Magnetic moments of Cr3Ga9C5 (Amm2)

The starting structure is that of Pt9Cu3B5 (P-62m), with Cu replaced by Cr, B replaced by C, and Pt replaced by Ga.

Method
VASP relaxed the atoms and the lattice in PBE, with PBE PAW potentials (C, Cr_pv, Ga_d), a 520 eV cutoff, Gaussian smearing of 0.1 eV and 3×3×9 k-points along the computed cell's own vectors. The spins are collinear and spin–orbit coupling is left out, so no moment has an orbital part. An atom's moment is the part within a sphere round it, so the atoms' moments needn't add up to the cell's. In a test, such moments on V to Ni lay typically 0.2 to 0.4 μB from measured ordered moments. In a test, a search of spin orders like the one below ended with antiparallel spins for three in four known antiferromagnets, and with parallel ones for seven in eight ferromagnets.

Computing times, on virtual CPUs of a shared Intel Xeon server
Method | k-points | Work | Runs | Total CPU time
PBE (VASP) | 3×3×9 | 1 cell of 17 atoms, relaxed | 34 | 8.7 h
A total includes any relaxation, mostly from another method's geometry, and further runs for band edges, spin states, other properties or references, whose cells and meshes can differ.

A machine-learned potential finds that the relaxed structure, once disturbed, distorts and gains about 103 meV per atom or more. The atoms moved far, or the cell changed much in shape, as it relaxed. So its bonds may not be those of the starting structure. The PBE formation energy is against the pure elements, each relaxed by the same method, and has no fitted corrections. In a test on known compounds, such values lay typically 0.05 eV per atom from measured enthalpies, and over 0.18 in one case of ten.

Structure
The crystal is orthorhombic (Amm2). Its 17-atom cell in JSON:
{"lattice_angstrom": [[8.8093, 0.6105, 0.0], [-3.8759, 7.9343, 0.0], [0.0, 0.0, 3.2348]], "species": ["C", "C", "C", "C", "C", "Cr", "Cr", "Cr", "Ga", "Ga", "Ga", "Ga", "Ga", "Ga", "Ga", "Ga", "Ga"], "fractional": [[0.5241, 0.0123, 0.5], [0.0123, 0.5241, 0.5], [0.3583, 0.3583, 0.5], [0.6722, 0.4182, 0.0], [0.4182, 0.6722, 0.0], [0.4118, 0.8959, 0.0], [0.8959, 0.4118, 0.0], [0.4614, 0.4614, 0.0], [0.7781, 0.5935, 0.5], [0.5449, 0.2527, 0.5], [0.7856, 0.115, 0.5], [0.2527, 0.5449, 0.5], [0.115, 0.7856, 0.5], [0.5935, 0.7781, 0.5], [0.2295, 0.0607, 0.0], [0.0607, 0.2295, 0.0], [0.8859, 0.8859, 0.0]]}

Spin moments in μB, in the same order of atoms:
PBE: −0.09 −0.09 0.07 −0.02 −0.02 1.74 1.74 −1.13 −0.01 0.03 −0.01 0.03 −0.01 −0.01 −0.01 −0.01 0.00

Results
Net spin moment of the 17-atom cell: PBE gives 2.24 μB
Formation energy: PBE gives 0.539 eV/atom
Volume: PBE gives 13.75 Å³ per atom

In PBE the state given has antiparallel spins that don't cancel, and no gap or one of under 0.1 eV. Its spins started with sizes of 3 μB on Cr. The crystal was first relaxed from a start with parallel spins, and one other pattern of signs was then tried at that geometry. That lay 7 meV per atom of Cr below the first state, so it was relaxed in its turn and is the one given. The first had parallel spins, with a net moment of 4.42 μB for this cell. So small a difference leaves the true order open. The relaxation kept the symmetry of the atoms and their starting spins. Any distortions of under 0.02 Å were then averaged out. The crystal started in the space group P-62m and ended in Amm2. That change may belong to this one state at 0 K, and need not be seen in a sample.

As the formation energy is positive, the crystal is unstable against its elements in this method.